Relaxed structures: Tb2NiAs2

In Tb2NiAs2, one Ni atom in 6 was replaced by Co, Cu or Ag. All runs used one cell of 30 atoms, in which the atoms and the lattice relaxed.

Tb2NiAs2 (P63/mmc), spin-polarized, relaxed in PBEsol:
{"group": "P6_3/mmc", "cell": {"a": 4.058, "c": 14.005}, "sites": [["As", "2a", 0, 0, 0], ["As", "2d", "1/3", "2/3", 0.75], ["Ni", "2b", 0, 0, 0.25], ["Tb", "4f", "1/3", "2/3", 0.1173]]}

Tb2NiAs2 (P63/mmc), spin-polarized, relaxed in r2SCAN:
{"group": "P6_3/mmc", "cell": {"a": 4.096, "c": 14.322}, "sites": [["As", "2a", 0, 0, 0], ["As", "2c", "1/3", "2/3", 0.25], ["Ni", "2b", 0, 0, 0.25], ["Tb", "4f", "1/3", "2/3", 0.618]]}

Co substituting for Ni in Tb2NiAs2 (P63/mmc), 1 in 6, spin-polarized, relaxed in PBEsol:
{"group": "P-62m", "cell": {"a": 7.031, "c": 13.96}, "sites": [["As", "2e", 0, 0, 0.2506], ["As", "3f", 0, 0.667, 0], ["As", "3g", 0, 0.3332, 0.5], ["As", "4h", "1/3", "2/3", 0.2491], ["Co", "1a", 0, 0, 0], ["Ni", "1b", 0, 0, 0.5], ["Ni", "2c", "1/3", "2/3", 0], ["Ni", "2d", "1/3", "2/3", 0.5], ["Tb", "6i", 0, 0.331, 0.1315], ["Tb", "6i", 0, 0.666, 0.3669]]}

Co substituting for Ni in Tb2NiAs2 (P63/mmc), 1 in 6, spin-polarized, relaxed in r2SCAN:
{"group": "P-62m", "cell": {"a": 7.124, "c": 14.211}, "sites": [["As", "2e", 0, 0, 0.2546], ["As", "3f", 0, 0.3332, 0], ["As", "3g", 0, 0.6661, 0.5], ["As", "4h", "1/3", "2/3", 0.2492], ["Co", "1b", 0, 0, 0.5], ["Ni", "1a", 0, 0, 0], ["Ni", "2c", "1/3", "2/3", 0], ["Ni", "2d", "1/3", "2/3", 0.5], ["Tb", "6i", 0, 0.3377, 0.3682], ["Tb", "6i", 0, 0.6674, 0.1322]]}

Cu substituting for Ni in Tb2NiAs2 (P63/mmc), 1 in 6, spin-polarized, relaxed in PBEsol:
{"group": "P-62m", "cell": {"a": 7.037, "c": 14.042}, "sites": [["As", "2e", 0, 0, 0.2515], ["As", "3f", 0, 0.3335, 0], ["As", "3g", 0, 0.6635, 0.5], ["As", "4h", "1/3", "2/3", 0.2486], ["Cu", "1b", 0, 0, 0.5], ["Ni", "1a", 0, 0, 0], ["Ni", "2c", "1/3", "2/3", 0], ["Ni", "2d", "1/3", "2/3", 0.5], ["Tb", "6i", 0, 0.3368, 0.3651], ["Tb", "6i", 0, 0.6677, 0.1321]]}

Cu substituting for Ni in Tb2NiAs2 (P63/mmc), 1 in 6, spin-polarized, relaxed in r2SCAN:
{"group": "P-62m", "cell": {"a": 7.102, "c": 14.332}, "sites": [["As", "2e", 0, 0, 0.2519], ["As", "3f", 0, 0.3335, 0], ["As", "3g", 0, 0.6634, 0.5], ["As", "4h", "1/3", "2/3", 0.2489], ["Cu", "1b", 0, 0, 0.5], ["Ni", "1a", 0, 0, 0], ["Ni", "2c", "1/3", "2/3", 0], ["Ni", "2d", "1/3", "2/3", 0.5], ["Tb", "6i", 0, 0.3371, 0.3653], ["Tb", "6i", 0, 0.6676, 0.1313]]}

Ag substituting for Ni in Tb2NiAs2 (P63/mmc), 1 in 6, spin-polarized, relaxed in PBEsol:
{"group": "P-62m", "cell": {"a": 7.095, "c": 14.024}, "sites": [["Ag", "1b", 0, 0, 0.5], ["As", "2e", 0, 0, 0.2507], ["As", "3f", 0, 0.3335, 0], ["As", "3g", 0, 0.6488, 0.5], ["As", "4h", "1/3", "2/3", 0.2466], ["Ni", "1a", 0, 0, 0], ["Ni", "2c", "1/3", "2/3", 0], ["Ni", "2d", "1/3", "2/3", 0.5], ["Tb", "6i", 0, 0.3386, 0.3626], ["Tb", "6i", 0, 0.668, 0.1311]]}

Ag substituting for Ni in Tb2NiAs2 (P63/mmc), 1 in 6, spin-polarized, relaxed in r2SCAN:
{"group": "P-62m", "cell": {"a": 7.156, "c": 14.314}, "sites": [["Ag", "1b", 0, 0, 0.5], ["As", "2e", 0, 0, 0.2514], ["As", "3f", 0, 0.6665, 0], ["As", "3g", 0, 0.352, 0.5], ["As", "4h", "1/3", "2/3", 0.2473], ["Ni", "1a", 0, 0, 0], ["Ni", "2c", "1/3", "2/3", 0], ["Ni", "2d", "1/3", "2/3", 0.5], ["Tb", "6i", 0, 0.3321, 0.1304], ["Tb", "6i", 0, 0.6609, 0.3631]]}
